Crystal record: CdHg2SeTe2 (Cmc21)

The starting structure is a calculated one from the Alexandria database (agm004751311).

r2SCAN: meta-GGA DFT (our DFT code), gave the structure
HSE06: hybrid DFT (VASP), at the r2SCAN geometry
PBEsol: plane-wave DFT (our DFT code), relaxed for itself
PET-MAD-S 1.6: machine-learned potential, relaxed for itself

Computing times, on virtual CPUs of a shared Intel Xeon server
Method | k-points | One run
r2SCAN (our DFT code) | 4×4×4 | 1.9 min on 4 CPUs
r2SCAN (VASP) | 4×4×4 | not given
PBEsol (our DFT code) | 4×4×4 | 2.1 min on 1 CPU
r2SCAN+D4 (our DFT code) | 4×4×4 | 4.7 min on 2 CPUs
HSE06 (VASP) | 2×2×2 | not given
HSE12s (our DFT code) | 2×2×2 | 1.7 min on 2 CPUs
PET-MAD-S 1.6 | n/a | under 1 s on 1 CPU
One run is the wall time to compute the 12-atom cell from scratch, at fixed geometry with those k-points, plus any analysis of its bands, orbitals and charges, which differs between methods.

Spin-orbit coupling is left out of the properties listed below, though the crystal holds Hg and Te.

The crystal is orthorhombic (Cmc21). Its primitive cell in extended XYZ format, in Å:
12
Lattice="6.8141 -3.9283 0 6.8141 3.9283 0 0 0 7.454" pbc="T T T"
Se 6.814 1.268 6.581
Se 6.814 -1.268 2.854
Cd 6.814 1.17 3.918
Cd 6.814 -1.17 0.191
Te 9.031 2.596 2.844
Te 4.598 -2.596 6.571
Te 4.598 2.596 2.844
Te 9.031 -2.596 6.571
Hg 9.024 2.561 7.45
Hg 4.605 -2.561 3.723
Hg 4.605 2.561 7.45
Hg 9.024 -2.561 3.723

Cd has 2 Se at 2.66 and 2 Te at 2.85 Å; Hg has 1 Se at 2.70 and 3 Te at 2.83 to 2.85 Å.

Property | r2SCAN | HSE06 | PBEsol | PET-MAD-S 1.6
Band gap (eV) | 0.04 | 0.46 | 0.00 | n/a
Formation energy (eV/atom) | −0.350 | n/a | −0.254 | −0.365
Volume per atom (Å³) | 33.25 | n/a | 32.33 | 33.34
Bulk modulus (GPa) | n/a | n/a | 44 | 41
Shear modulus (GPa) | n/a | n/a | 14 | 14
Debye temperature from elasticity (K) | n/a | n/a | 144 | 145

The r2SCAN gap is so narrow that the bands may be crossed or inverted.

At 0 K, PBEsol finds no imaginary vibration at the zone centre.